Relaxed structures: In2TeSe

A uniaxial stress strained In2TeSe along [010]. Positive strain is tensile. Indices refer to the conventional cell of the ordered crystal (Cm). The atoms and the rest of the lattice relaxed, so that the only stress is the imposed one.

In2TeSe (Cm), relaxed in optB88-vdW (SIESTA) (doubtful: it relaxed to a cell whose proportions differ from the given one's by over 8%):
{"group": "Cm", "cell": {"a": 12.147, "b": 4.361, "c": 5.005, "beta": 109.36}, "sites": [["In", "2a", 0.1131, 0, 0.9744], ["In", "2a", 0.3898, 0.5, 0.0528], ["Se", "2a", 0.3415, 0, 0.3411], ["Te", "2a", 0.1556, 0.5, 0.6317]]}

In2TeSe (Cm), +1% uniaxial strain along [010], relaxed in HSE06+D3 (VASP):
{"group": "Cm", "cell": {"a": 11.652, "b": 4.263, "c": 5.313, "beta": 108.32}, "sites": [["In", "2a", 0.1128, 0, 0.9649], ["In", "2a", 0.3906, 0.5, 0.0629], ["Se", "2a", 0.336, 0, 0.315], ["Te", "2a", 0.1606, 0.5, 0.6571]]}

In2TeSe (Cm), +1% uniaxial strain along [010], relaxed in rVV10 (our DFT code) (doubtful: it relaxed to a cell whose proportions differ from the given one's by over 8%):
{"group": "Cm", "cell": {"a": 12.118, "b": 4.413, "c": 4.923, "beta": 109.17}, "sites": [["In", "2a", 0.1144, 0, 0.9775], ["In", "2a", 0.3889, 0.5, 0.0516], ["Se", "2a", 0.3424, 0, 0.3427], ["Te", "2a", 0.1542, 0.5, 0.6283]]}

In2TeSe (Cm), +1% uniaxial strain along [010], relaxed in r2SCAN+D3(BJ) (our DFT code):
{"group": "Cm", "cell": {"a": 11.837, "b": 4.294, "c": 5.002, "beta": 109.0}, "sites": [["In", "2a", 0.1132, 0, 0.9726], ["In", "2a", 0.3901, 0.5, 0.0568], ["Se", "2a", 0.3395, 0, 0.33], ["Te", "2a", 0.1572, 0.5, 0.6405]]}

In2TeSe (Cm), +2% uniaxial strain along [010], relaxed in HSE06+D3 (VASP):
{"group": "Cm", "cell": {"a": 11.656, "b": 4.305, "c": 5.25, "beta": 108.14}, "sites": [["In", "2a", 0.1131, 0, 0.9656], ["In", "2a", 0.3903, 0.5, 0.0626], ["Se", "2a", 0.3363, 0, 0.3159], ["Te", "2a", 0.1602, 0.5, 0.6559]]}

In2TeSe (Cm), +2% uniaxial strain along [010], relaxed in rVV10 (our DFT code) (doubtful: it relaxed to a cell whose proportions differ from the given one's by over 8%):
{"group": "Cm", "cell": {"a": 12.111, "b": 4.456, "c": 4.878, "beta": 108.97}, "sites": [["In", "2a", 0.1149, 0, 0.9784], ["In", "2a", 0.3886, 0.5, 0.0509], ["Se", "2a", 0.3427, 0, 0.343], ["Te", "2a", 0.1538, 0.5, 0.6277]]}

In2TeSe (Cm), +2% uniaxial strain along [010], relaxed in r2SCAN+D3(BJ) (our DFT code):
{"group": "Cm", "cell": {"a": 11.835, "b": 4.337, "c": 4.948, "beta": 108.8}, "sites": [["In", "2a", 0.1137, 0, 0.9737], ["In", "2a", 0.3897, 0.5, 0.0561], ["Se", "2a", 0.3399, 0, 0.3305], ["Te", "2a", 0.1568, 0.5, 0.6396]]}

In2TeSe (Cm), +3% uniaxial strain along [010], relaxed in HSE06+D3 (VASP):
{"group": "Cm", "cell": {"a": 11.657, "b": 4.348, "c": 5.188, "beta": 107.94}, "sites": [["In", "2a", 0.1135, 0, 0.9666], ["In", "2a", 0.39, 0.5, 0.062], ["Se", "2a", 0.3367, 0, 0.3167], ["Te", "2a", 0.1598, 0.5, 0.6547]]}

In2TeSe (Cm), +3% uniaxial strain along [010], relaxed in rVV10 (our DFT code) (doubtful: it relaxed to a cell whose proportions differ from the given one's by over 8%):
{"group": "Cm", "cell": {"a": 12.102, "b": 4.5, "c": 4.837, "beta": 108.78}, "sites": [["In", "2a", 0.1154, 0, 0.9792], ["In", "2a", 0.3882, 0.5, 0.0504], ["Se", "2a", 0.343, 0, 0.3431], ["Te", "2a", 0.1534, 0.5, 0.6272]]}

In2TeSe (Cm), +3% uniaxial strain along [010], relaxed in r2SCAN+D3(BJ) (our DFT code):
{"group": "Cm", "cell": {"a": 11.832, "b": 4.379, "c": 4.897, "beta": 108.59}, "sites": [["In", "2a", 0.1141, 0, 0.9749], ["In", "2a", 0.3894, 0.5, 0.0554], ["Se", "2a", 0.3402, 0, 0.3309], ["Te", "2a", 0.1564, 0.5, 0.6389]]}

In2TeSe (Cm), +3% uniaxial strain along [010], relaxed in optB88-vdW (SIESTA) (doubtful: it relaxed to a cell whose proportions differ from the given one's by over 8%):
{"group": "Cm", "cell": {"a": 12.137, "b": 4.493, "c": 4.864, "beta": 108.72}, "sites": [["In", "2a", 0.1147, 0, 0.978], ["In", "2a", 0.3887, 0.5, 0.0499], ["Se", "2a", 0.3424, 0, 0.3419], ["Te", "2a", 0.1541, 0.5, 0.6301]]}

In2TeSe (Cm), +3% uniaxial strain along [010], other dimensions held, relaxed in HSE06+D3 (VASP):
{"group": "Cm", "cell": {"a": 11.636, "b": 4.348, "c": 5.407, "beta": 108.42}, "sites": [["In", "2a", 0.113, 0, 0.9639], ["In", "2a", 0.3906, 0.5, 0.0637], ["Se", "2a", 0.3365, 0, 0.3071], ["Te", "2a", 0.1599, 0.5, 0.6652]]}

In2TeSe (Cm), +3% uniaxial strain along [010], other dimensions held, relaxed in rVV10 (our DFT code) (doubtful: it relaxed to a cell whose proportions differ from the given one's by over 8%):
{"group": "Cm", "cell": {"a": 12.123, "b": 4.5, "c": 4.97, "beta": 109.37}, "sites": [["In", "2a", 0.1145, 0, 0.9741], ["In", "2a", 0.3892, 0.5, 0.0551], ["Se", "2a", 0.3422, 0, 0.3378], ["Te", "2a", 0.1541, 0.5, 0.633]]}

In2TeSe (Cm), +3% uniaxial strain along [010], other dimensions held, relaxed in r2SCAN+D3(BJ) (our DFT code) (doubtful: it relaxed to a cell whose proportions differ from the given one's by over 8%):
{"group": "Cm", "cell": {"a": 11.836, "b": 4.379, "c": 5.058, "beta": 109.2}, "sites": [["In", "2a", 0.1133, 0, 0.9699], ["In", "2a", 0.3903, 0.5, 0.0596], ["Se", "2a", 0.3395, 0, 0.3243], ["Te", "2a", 0.1569, 0.5, 0.6462]]}
